Relaxed structures: UIr2Ge2

Biaxial strain was applied to UIr2Ge2 in the (001) plane. Positive strain is tensile. Indices refer to the conventional cell of the ordered crystal (I4/mmm). The atoms and the rest of the lattice relaxed, so that the only stress is the imposed one.

UIr2Ge2 (I4/mmm), spin-polarized, not the ground state, relaxed in r2SCAN (VASP):
{"group": "I4/mmm", "cell": {"a": 4.161, "c": 10.275}, "sites": [["Ge", "4e", 0, 0, 0.3802], ["Ir", "4d", 0, 0.5, 0.25], ["U", "2a", 0, 0, 0]]}

UIr2Ge2 (I4/mmm), spin-polarized, not the ground state, relaxed in HSE06 (our DFT code) (doubtful):
{"group": "I4/mmm", "cell": {"a": 4.121, "c": 10.594}, "sites": [["Ge", "4e", 0, 0, 0.376], ["Ir", "4d", 0, 0.5, 0.25], ["U", "2a", 0, 0, 0]]}

UIr2Ge2 (I4/mmm), +1% biaxial strain in the (001) plane, spin-polarized, not the ground state, relaxed in PBEsol (our DFT code):
{"group": "I4/mmm", "cell": {"a": 4.104, "c": 10.251}, "sites": [["Ge", "4e", 0, 0, 0.3824], ["Ir", "4d", 0, 0.5, 0.25], ["U", "2a", 0, 0, 0]]}

UIr2Ge2 (I4/mmm), +1% biaxial strain in the (001) plane, spin-polarized, not the ground state, relaxed in HSE06 (our DFT code) (doubtful):
{"group": "I4/mmm", "cell": {"a": 4.162, "c": 10.517}, "sites": [["Ge", "4e", 0, 0, 0.3754], ["Ir", "4d", 0, 0.5, 0.25], ["U", "2a", 0, 0, 0]]}

UIr2Ge2 (I4/mmm), +2% biaxial strain in the (001) plane, spin-polarized, not the ground state, relaxed in PBEsol (our DFT code):
{"group": "I4/mmm", "cell": {"a": 4.144, "c": 10.171}, "sites": [["Ge", "4e", 0, 0, 0.3816], ["Ir", "4d", 0, 0.5, 0.25], ["U", "2a", 0, 0, 0]]}

UIr2Ge2 (I4/mmm), +2% biaxial strain in the (001) plane, spin-polarized, not the ground state, relaxed in r2SCAN (VASP):
{"group": "I4/mmm", "cell": {"a": 4.244, "c": 10.127}, "sites": [["Ge", "4e", 0, 0, 0.3786], ["Ir", "4d", 0, 0.5, 0.25], ["U", "2a", 0, 0, 0]]}

UIr2Ge2 (I4/mmm), +2% biaxial strain in the (001) plane, spin-polarized, not the ground state, relaxed in HSE06 (our DFT code) (doubtful):
{"group": "I4/mmm", "cell": {"a": 4.203, "c": 10.441}, "sites": [["Ge", "4e", 0, 0, 0.3748], ["Ir", "4d", 0, 0.5, 0.25], ["U", "2a", 0, 0, 0]]}

UIr2Ge2 (I4/mmm), +3% biaxial strain in the (001) plane, spin-polarized, not the ground state, relaxed in PBEsol (our DFT code):
{"group": "I4/mmm", "cell": {"a": 4.185, "c": 10.092}, "sites": [["Ge", "4e", 0, 0, 0.3808], ["Ir", "4d", 0, 0.5, 0.25], ["U", "2a", 0, 0, 0]]}

UIr2Ge2 (I4/mmm), +3% biaxial strain in the (001) plane, spin-polarized, not the ground state, relaxed in HSE06 (our DFT code):
{"group": "I4/mmm", "cell": {"a": 4.244, "c": 10.151}, "sites": [["Ge", "4e", 0, 0, 0.3774], ["Ir", "4d", 0, 0.5, 0.25], ["U", "2a", 0, 0, 0]]}

UIr2Ge2 (I4/mmm), +3% biaxial strain in the (001) plane, other dimensions held, spin-polarized, not the ground state, relaxed in PBEsol (our DFT code):
{"group": "I4/mmm", "cell": {"a": 4.185, "c": 10.333}, "sites": [["Ge", "4e", 0, 0, 0.3801], ["Ir", "4d", 0, 0.5, 0.25], ["U", "2a", 0, 0, 0]]}

UIr2Ge2 (I4/mmm), +3% biaxial strain in the (001) plane, other dimensions held, spin-polarized, not the ground state, relaxed in HSE06 (our DFT code) (doubtful):
{"group": "I4/mmm", "cell": {"a": 4.244, "c": 10.596}, "sites": [["Ge", "4e", 0, 0, 0.3728], ["Ir", "4d", 0, 0.5, 0.25], ["U", "2a", 0, 0, 0]]}
